Relaxed structures: FeRh2S4

A uniaxial stress strained FeRh2S4 along [001]. Positive strain is tensile. The atoms and the rest of the lattice relaxed, so that the only stress is the imposed one.

FeRh2S4 (P-1), -1% uniaxial strain along [001], spin-polarized, relaxed in PBEsol:
{"group": "P-1", "cell": {"a": 3.439, "b": 5.938, "c": 5.962, "alpha": 117.81, "beta": 106.71, "gamma": 90.04}, "sites": [["Fe", "1a", 0, 0, 0], ["Rh", "2i", 0.27, 0.2883, 0.5408], ["S", "2i", 0.1131, 0.4371, 0.2263], ["S", "2i", 0.3737, 0.0263, 0.7481]]}

FeRh2S4 (P-1), +1% uniaxial strain along [001], spin-polarized, relaxed in PBEsol:
{"group": "P-1", "cell": {"a": 3.419, "b": 5.98, "c": 6.058, "alpha": 118.45, "beta": 90.05, "gamma": 106.58}, "sites": [["Fe", "1a", 0, 0, 0], ["Rh", "2i", 0.2695, 0.5402, 0.2867], ["S", "2i", 0.1157, 0.2319, 0.435], ["S", "2i", 0.3732, 0.7477, 0.0279]]}

FeRh2S4 (P-1), +2% uniaxial strain along [001], spin-polarized, relaxed in PBEsol:
{"group": "P-1", "cell": {"a": 3.408, "b": 5.986, "c": 6.118, "alpha": 118.75, "beta": 90.05, "gamma": 106.51}, "sites": [["Fe", "1a", 0, 0, 0], ["Rh", "2i", 0.2696, 0.5403, 0.2865], ["S", "2i", 0.1168, 0.2341, 0.4338], ["S", "2i", 0.3729, 0.7472, 0.0283]]}

FeRh2S4 (P-1), +2% uniaxial strain along [001], other dimensions held, spin-polarized, relaxed in PBEsol:
{"group": "P-1", "cell": {"a": 3.429, "b": 6.0, "c": 6.118, "alpha": 118.61, "beta": 90.05, "gamma": 106.58}, "sites": [["Fe", "1a", 0, 0, 0], ["Rh", "2i", 0.2693, 0.5399, 0.2862], ["S", "2i", 0.1176, 0.2356, 0.435], ["S", "2i", 0.3725, 0.7467, 0.0274]]}
